Relaxed structures: Ta4WMo5

Films of Ta4WMo5 with (110) faces were cut to different thicknesses. Each has the bulk's composition, and bare surfaces. The in-plane lattice was held at the bulk's, and all atoms relaxed.

Ta4WMo5 (P4/mmm), relaxed in PBEsol:
{"group": "P4/mmm", "cell": {"a": 3.183, "c": 15.946}, "sites": [["Mo", "1d", 0.5, 0.5, 0.5], ["Mo", "2h", 0.5, 0.5, 0.0969], ["Mo", "2h", 0.5, 0.5, 0.2983], ["Ta", "2g", 0, 0, 0.1987], ["Ta", "2g", 0, 0, 0.3994], ["W", "1a", 0, 0, 0]]}

The (110) surface of Ta4WMo5 (P4/mmm), 4.5 Å film, relaxed in r2SCAN:
20
Lattice="16.0463 0 0 0 4.5293 0 0 0 15.2507" pbc="T T F"
Mo 1.549 0 6.574
Mo 4.785 0 6.552
Mo 8.023 0 6.553
Mo 11.261 0 6.552
Mo 14.497 0 6.574
W 0 2.265 6.644
Ta 3.189 2.265 6.567
Ta 6.407 2.265 6.585
Ta 9.639 2.265 6.585
Ta 12.857 2.265 6.567
W 0 0 8.606
Ta 3.189 0 8.684
Ta 6.407 0 8.665
Ta 9.639 0 8.665
Ta 12.857 0 8.684
Mo 1.549 2.265 8.676
Mo 4.785 2.265 8.699
Mo 8.023 2.265 8.698
Mo 11.261 2.265 8.699
Mo 14.497 2.265 8.676

The (110) surface of Ta4WMo5 (P4/mmm), 4.5 Å film, relaxed in PBEsol:
20
Lattice="15.9459 0 0 0 4.5014 0 0 0 15.2507" pbc="T T F"
Mo 1.544 0 6.584
Mo 4.755 0 6.577
Mo 7.973 0 6.588
Mo 11.19 0 6.577
Mo 14.402 0 6.584
W 0 2.251 6.649
Ta 3.166 2.251 6.565
Ta 6.365 2.251 6.582
Ta 9.581 2.251 6.582
Ta 12.78 2.251 6.565
W 0 0 8.601
Ta 3.166 0 8.686
Ta 6.365 0 8.669
Ta 9.581 0 8.669
Ta 12.78 0 8.686
Mo 1.544 2.251 8.667
Mo 4.755 2.251 8.674
Mo 7.973 2.251 8.663
Mo 11.19 2.251 8.674
Mo 14.402 2.251 8.667

The (110) surface of Ta4WMo5 (P4/mmm), 6.8 Å film, relaxed in r2SCAN:
30
Lattice="16.0463 0 0 0 4.5293 0 0 0 17.5014" pbc="T T F"
Mo 4.802 0 6.496
Mo 8.023 0 6.483
Mo 11.244 0 6.496
Ta 3.202 2.265 6.533
Ta 6.417 2.265 6.54
Ta 9.629 2.265 6.54
Ta 12.844 2.265 6.533
Mo 1.542 0 6.553
Mo 14.505 0 6.553
W 0 2.265 6.644
W 0 0 8.751
Ta 3.2 0 8.751
Ta 6.412 0 8.751
Ta 9.635 0 8.751
Ta 12.847 0 8.751
Mo 1.572 2.265 8.751
Mo 4.792 2.265 8.751
Mo 8.023 2.265 8.751
Mo 11.255 2.265 8.751
Mo 14.474 2.265 8.751
Mo 1.542 0 10.948
Mo 14.505 0 10.948
W 0 2.265 10.857
Mo 4.802 0 11.006
Mo 8.023 0 11.019
Mo 11.244 0 11.006
Ta 3.202 2.265 10.968
Ta 6.417 2.265 10.961
Ta 9.629 2.265 10.961
Ta 12.844 2.265 10.968

The (110) surface of Ta4WMo5 (P4/mmm), 6.8 Å film, relaxed in PBEsol:
30
Lattice="15.9459 0 0 0 4.5014 0 0 0 17.5014" pbc="T T F"
Mo 4.774 0 6.524
Mo 7.973 0 6.513
Mo 11.172 0 6.524
Ta 3.181 2.251 6.542
Ta 6.377 2.251 6.549
Ta 9.568 2.251 6.549
Ta 12.765 2.251 6.542
Mo 1.535 0 6.575
Mo 14.41 0 6.575
W 0 2.251 6.656
W 0 0 8.751
Ta 3.181 0 8.751
Ta 6.372 0 8.751
Ta 9.574 0 8.751
Ta 12.765 0 8.751
Mo 1.569 2.251 8.751
Mo 4.763 2.251 8.751
Mo 7.973 2.251 8.751
Mo 11.183 2.251 8.751
Mo 14.377 2.251 8.751
W 0 2.251 10.846
Mo 1.535 0 10.926
Mo 14.41 0 10.926
Mo 4.774 0 10.977
Mo 7.973 0 10.988
Mo 11.172 0 10.977
Ta 3.181 2.251 10.959
Ta 6.377 2.251 10.953
Ta 9.568 2.251 10.953
Ta 12.765 2.251 10.959

The (110) surface of Ta4WMo5 (P4/mmm), 9.0 Å film, relaxed in r2SCAN:
40
Lattice="16.0463 0 0 0 4.5293 0 0 0 19.752" pbc="T T F"
Mo 4.788 0 6.485
Mo 8.023 0 6.478
Mo 11.258 0 6.485
Ta 3.184 2.265 6.548
Ta 12.862 2.265 6.548
Mo 1.539 0 6.553
Mo 14.507 0 6.553
Ta 6.407 2.265 6.551
Ta 9.64 2.265 6.551
W 0 2.265 6.657
W 0 0 8.745
Ta 3.2 0 8.727
Ta 6.413 0 8.725
Ta 9.634 0 8.725
Ta 12.846 0 8.727
Mo 4.794 2.265 8.732
Mo 8.023 2.265 8.733
Mo 11.252 2.265 8.732
Mo 1.565 2.265 8.752
Mo 14.481 2.265 8.752
Mo 1.565 0 11
Mo 4.794 0 11.02
Mo 8.023 0 11.019
Mo 11.252 0 11.02
Mo 14.481 0 11
W 0 2.265 11.007
Ta 3.2 2.265 11.025
Ta 6.413 2.265 11.027
Ta 9.634 2.265 11.027
Ta 12.846 2.265 11.025
W 0 0 13.095
Ta 3.184 0 13.204
Ta 6.407 0 13.201
Ta 9.64 0 13.201
Ta 12.862 0 13.204
Mo 1.539 2.265 13.199
Mo 14.507 2.265 13.199
Mo 4.788 2.265 13.267
Mo 8.023 2.265 13.274
Mo 11.258 2.265 13.267

The (110) surface of Ta4WMo5 (P4/mmm), 9.0 Å film, relaxed in PBEsol:
40
Lattice="15.9459 0 0 0 4.5014 0 0 0 19.752" pbc="T T F"
Mo 4.761 0 6.517
Mo 7.973 0 6.509
Mo 11.184 0 6.517
Mo 1.535 0 6.581
Mo 14.411 0 6.581
Ta 3.166 2.251 6.56
Ta 6.37 2.251 6.56
Ta 9.576 2.251 6.56
Ta 12.78 2.251 6.56
W 0 2.251 6.674
Ta 3.182 0 8.736
Ta 6.373 0 8.732
Ta 9.573 0 8.732
Ta 12.764 0 8.736
Mo 4.766 2.251 8.74
Mo 7.973 2.251 8.739
Mo 11.18 2.251 8.74
W 0 0 8.755
Mo 1.561 2.251 8.761
Mo 14.385 2.251 8.761
Mo 1.561 0 10.991
Mo 4.766 0 11.012
Mo 7.973 0 11.013
Mo 11.18 0 11.012
Mo 14.385 0 10.991
W 0 2.251 10.997
Ta 3.182 2.251 11.016
Ta 6.373 2.251 11.02
Ta 9.573 2.251 11.02
Ta 12.764 2.251 11.016
W 0 0 13.078
Ta 3.166 0 13.192
Ta 6.37 0 13.192
Ta 9.576 0 13.192
Ta 12.78 0 13.192
Mo 1.535 2.251 13.171
Mo 4.761 2.251 13.235
Mo 7.973 2.251 13.243
Mo 11.184 2.251 13.235
Mo 14.411 2.251 13.171
